Relaxed structures: La2PtNiN

In La2PtNiN, every Ni atom was replaced by Mg, Cu or Zn. Each began in the structure of La2PtNiN, and the atoms and the lattice relaxed within its symmetry.

La2PtNiN (P4/mmm), relaxed in PBEsol (our DFT code):
{"group": "P4/mmm", "cell": {"a": 5.114, "c": 3.64}, "sites": [["La", "2e", 0, 0.5, 0.5], ["N", "1b", 0, 0, 0.5], ["Ni", "1a", 0, 0, 0], ["Pt", "1c", 0.5, 0.5, 0]]}

La2PtNiN (P4/mmm), relaxed in optB86b-vdW (VASP):
{"group": "P4/mmm", "cell": {"a": 5.134, "c": 3.69}, "sites": [["La", "2e", 0, 0.5, 0.5], ["N", "1b", 0, 0, 0.5], ["Ni", "1a", 0, 0, 0], ["Pt", "1c", 0.5, 0.5, 0]]}

La2PtNiN (P4/mmm), relaxed in MS-B86bl (VASP):
{"group": "P4/mmm", "cell": {"a": 5.142, "c": 3.704}, "sites": [["La", "2e", 0, 0.5, 0.5], ["N", "1b", 0, 0, 0.5], ["Ni", "1a", 0, 0, 0], ["Pt", "1c", 0.5, 0.5, 0]]}

La2PtNiN (P4/mmm), relaxed in HSE06 (our DFT code):
{"group": "P4/mmm", "cell": {"a": 5.111, "c": 3.759}, "sites": [["La", "2e", 0, 0.5, 0.5], ["N", "1b", 0, 0, 0.5], ["Ni", "1a", 0, 0, 0], ["Pt", "1c", 0.5, 0.5, 0]]}

La2PtMgN (P4/mmm), unstable to distortion according to a learned potential, relaxed in PBEsol (our DFT code):
{"group": "P4/mmm", "cell": {"a": 5.03, "c": 4.112}, "sites": [["La", "2e", 0, 0.5, 0.5], ["Mg", "1a", 0, 0, 0], ["N", "1b", 0, 0, 0.5], ["Pt", "1c", 0.5, 0.5, 0]]}

La2PtMgN (P4/mmm), unstable to distortion according to a learned potential, relaxed in optB86b-vdW (VASP):
{"group": "P4/mmm", "cell": {"a": 5.07, "c": 4.12}, "sites": [["La", "2e", 0, 0.5, 0.5], ["Mg", "1a", 0, 0, 0], ["N", "1b", 0, 0, 0.5], ["Pt", "1c", 0.5, 0.5, 0]]}

La2PtMgN (P4/mmm), unstable to distortion according to a learned potential, relaxed in MS-B86bl (VASP):
{"group": "P4/mmm", "cell": {"a": 5.086, "c": 4.145}, "sites": [["La", "2e", 0, 0.5, 0.5], ["Mg", "1a", 0, 0, 0], ["N", "1b", 0, 0, 0.5], ["Pt", "1c", 0.5, 0.5, 0]]}

La2PtMgN (P4/mmm), unstable to distortion according to a learned potential, relaxed in HSE06 (our DFT code):
{"group": "P4/mmm", "cell": {"a": 5.092, "c": 4.123}, "sites": [["La", "2e", 0, 0.5, 0.5], ["Mg", "1a", 0, 0, 0], ["N", "1b", 0, 0, 0.5], ["Pt", "1c", 0.5, 0.5, 0]]}

La2PtCuN (P4/mmm), relaxed in r2SCAN (our DFT code):
{"group": "P4/mmm", "cell": {"a": 5.152, "c": 3.785}, "sites": [["Cu", "1a", 0, 0, 0], ["La", "2e", 0, 0.5, 0.5], ["N", "1b", 0, 0, 0.5], ["Pt", "1c", 0.5, 0.5, 0]]}

La2PtCuN (P4/mmm), relaxed in PBEsol (our DFT code):
{"group": "P4/mmm", "cell": {"a": 5.09, "c": 3.75}, "sites": [["Cu", "1a", 0, 0, 0], ["La", "2e", 0, 0.5, 0.5], ["N", "1b", 0, 0, 0.5], ["Pt", "1c", 0.5, 0.5, 0]]}

La2PtCuN (P4/mmm), relaxed in optB86b-vdW (VASP):
{"group": "P4/mmm", "cell": {"a": 5.116, "c": 3.797}, "sites": [["Cu", "1a", 0, 0, 0], ["La", "2e", 0, 0.5, 0.5], ["N", "1b", 0, 0, 0.5], ["Pt", "1c", 0.5, 0.5, 0]]}

La2PtCuN (P4/mmm), relaxed in MS-B86bl (VASP):
{"group": "P4/mmm", "cell": {"a": 5.131, "c": 3.804}, "sites": [["Cu", "1a", 0, 0, 0], ["La", "2e", 0, 0.5, 0.5], ["N", "1b", 0, 0, 0.5], ["Pt", "1c", 0.5, 0.5, 0]]}

La2PtCuN (P4/mmm), relaxed in HSE06 (our DFT code):
{"group": "P4/mmm", "cell": {"a": 5.138, "c": 3.817}, "sites": [["Cu", "1a", 0, 0, 0], ["La", "2e", 0, 0.5, 0.5], ["N", "1b", 0, 0, 0.5], ["Pt", "1c", 0.5, 0.5, 0]]}

La2PtZnN (P4/mmm), unstable to distortion according to a learned potential, relaxed in PBEsol (our DFT code):
{"group": "P4/mmm", "cell": {"a": 5.053, "c": 3.921}, "sites": [["La", "2e", 0, 0.5, 0.5], ["N", "1b", 0, 0, 0.5], ["Pt", "1c", 0.5, 0.5, 0], ["Zn", "1a", 0, 0, 0]]}

La2PtZnN (P4/mmm), unstable to distortion according to a learned potential, relaxed in optB86b-vdW (VASP):
{"group": "P4/mmm", "cell": {"a": 5.078, "c": 3.978}, "sites": [["La", "2e", 0, 0.5, 0.5], ["N", "1b", 0, 0, 0.5], ["Pt", "1c", 0.5, 0.5, 0], ["Zn", "1a", 0, 0, 0]]}

La2PtZnN (P4/mmm), unstable to distortion according to a learned potential, relaxed in MS-B86bl (VASP):
{"group": "P4/mmm", "cell": {"a": 5.097, "c": 3.974}, "sites": [["La", "2e", 0, 0.5, 0.5], ["N", "1b", 0, 0, 0.5], ["Pt", "1c", 0.5, 0.5, 0], ["Zn", "1a", 0, 0, 0]]}

La2PtZnN (P4/mmm), unstable to distortion according to a learned potential, relaxed in HSE06 (our DFT code):
{"group": "P4/mmm", "cell": {"a": 5.111, "c": 3.964}, "sites": [["La", "2e", 0, 0.5, 0.5], ["N", "1b", 0, 0, 0.5], ["Pt", "1c", 0.5, 0.5, 0], ["Zn", "1a", 0, 0, 0]]}
